Relaxed structures: Li3LaCS

In Li3LaCS, a fraction x of the S atoms was replaced by Se. Every composition used one cell of 12 atoms with 2 of these sites, and the atoms and the lattice relaxed.

Li3LaCS (P3m1), relaxed in PBE (VASP):
{"group": "P3m1", "cell": {"a": 3.946, "c": 6.638}, "sites": [["C", "1a", 0, 0, 0.2566], ["La", "1c", "2/3", "1/3", 0.0603], ["Li", "1a", 0, 0, 0.5952], ["Li", "1b", "1/3", "2/3", 0.3544], ["Li", "1c", "2/3", "1/3", 0.5126], ["S", "1b", "1/3", "2/3", 0.721]]}

Li3LaCSe (P3m1), relaxed in PBE (VASP):
{"group": "P3m1", "cell": {"a": 4.033, "c": 6.805}, "sites": [["C", "1c", "2/3", "1/3", 0.2525], ["La", "1b", "1/3", "2/3", 0.0703], ["Li", "1a", 0, 0, 0.3511], ["Li", "1b", "1/3", "2/3", 0.5281], ["Li", "1c", "2/3", "1/3", 0.571], ["Se", "1a", 0, 0, 0.727]]}
